Relaxed structures: ZrSiC2

The amount of V in ZrSiC2 was varied, by putting it in place of one Zr atom (site 3 of 3) in cells of 36 and 24 atoms. In each cell the atoms and the lattice relaxed.

V substituting for Zr (site 3 of 3) in ZrSiC2 (P3m1), 11.1% V, spin-polarized, relaxed in PBEsol (Quantum ESPRESSO):
{"group": "P31m", "cell": {"a": 5.685, "c": 16.54}, "sites": [["C", "1a", 0, 0, 0.3738], ["C", "1a", 0, 0, 0.885], ["C", "2b", "1/3", "2/3", 0.3683], ["C", "2b", "1/3", "2/3", 0.8855], ["C", "3c", 0, 0.333, 0.0296], ["C", "3c", 0, 0.3363, 0.6953], ["C", "3c", 0, 0.6682, 0.222], ["C", "3c", 0, 0.6998, 0.5472], ["Si", "1a", 0, 0, 0.9974], ["Si", "2b", "1/3", "2/3", 0.9977], ["Si", "3c", 0, 0.6675, 0.3361], ["Si", "3c", 0, 0.6706, 0.6638], ["V", "1a", 0, 0, 0.4984], ["Zr", "2b", "1/3", "2/3", 0.4999], ["Zr", "3c", 0, 0.334, 0.8334], ["Zr", "3c", 0, 0.3342, 0.1663]]}

V substituting for Zr (site 3 of 3) in ZrSiC2 (P3m1), 16.7% V, spin-polarized, relaxed in PBEsol (Quantum ESPRESSO):
24
Lattice="3.2669 0 0 -1.6334 2.8292 0 0 0 33.0578" pbc="T T T"
Si 0 0 0.1
C 0 1.886 0.64
Zr 0 1.886 2.894
C 1.633 0.943 3.825
Si 1.633 0.943 5.708
C 0 0 6.264
V 0 0 8.234
C 1.633 0.943 8.865
Si 1.633 0.943 10.808
C 0 1.886 11.35
Zr 0 1.886 13.614
C 0 0 14.496
Si 0 0 16.351
C 0 1.886 16.887
Zr 0 1.886 19.147
C 1.633 0.943 20.079
Si 1.633 0.943 21.984
C 0 0 22.531
Zr 0 0 24.778
C 1.633 0.943 25.71
Si 1.633 0.943 27.613
C 0 1.886 28.169
Zr 0 1.886 30.42
C 0 0 31.304
